Relaxed structures: In6Te3Se2S

Sheets with different numbers of (001) layers were taken from layered In6Te3Se2S, stacked as in the bulk. Indices refer to the conventional cell of the ordered crystal (Cm). On the hexagonal axes of the simpler crystal in which S and Se aren't told apart, (001) is of the type {0001}. Each sheet stands free in vacuum, and its atoms and in-plane lattice relaxed.

In6Te3Se2S (Cm), relaxed in PBE+D3(BJ) (GPAW):
{"group": "Cm", "cell": {"a": 7.187, "b": 12.445, "c": 8.749, "beta": 105.79}, "sites": [["In", "2a", 0.324, 0, 0.9939], ["In", "2a", 0.4375, 0, 0.3243], ["In", "4b", 0.3355, 0.3369, 0.9939], ["In", "4b", 0.4428, 0.3344, 0.3242], ["S", "2a", 0.4553, 0.5, 0.8648], ["Se", "4b", 0.4515, 0.1666, 0.8518], ["Te", "2a", 0.1659, 0, 0.5026], ["Te", "4b", 0.1654, 0.3338, 0.4969]]}

A sheet of In6Te3Se2S (Cm), 1 layer, relaxed in PBE+D3(BJ) (GPAW):
12
Lattice="7.1535 -0.0004 0 -3.5762 6.1954 0 0 0 18.4938" pbc="T T F"
Se 1.191 2.063 6.477
Se 4.768 4.128 6.477
S 1.191 6.193 6.624
In 3.596 2.028 7.697
In 0.019 4.163 7.697
In 3.535 6.193 7.697
In 3.582 2.052 10.481
In 0.005 4.139 10.481
In 3.563 6.193 10.481
Te 1.191 2.063 11.965
Te 4.768 4.128 11.965
Te 1.192 6.193 11.997

A sheet of In6Te3Se2S (Cm), 2 layers, relaxed in PBE+D3(BJ) (GPAW):
24
Lattice="7.1648 -0.0003 0 -3.5818 6.2053 0 0 0 26.9467" pbc="T T F"
Se 1.19 2.063 6.469
Se 4.774 4.13 6.469
S 1.192 6.201 6.619
In 3.598 2.028 7.684
In 0.018 4.167 7.684
In 3.541 6.198 7.684
In 3.579 2.054 10.467
In 0.005 4.144 10.468
In 3.572 6.195 10.467
Te 1.185 2.062 11.943
Te 4.776 4.125 11.943
Te 4.776 -0.001 11.968
Se 2.383 4.125 14.962
Se -1.201 6.194 14.962
S 5.965 2.057 15.076
In 4.796 0.033 16.163
In 1.136 2.057 16.164
In 4.796 4.081 16.164
In 4.781 0.008 18.946
In 1.165 2.057 18.947
In 4.782 4.106 18.947
Te 2.382 4.125 20.42
Te -1.2 6.194 20.42
Te 5.964 2.056 20.475
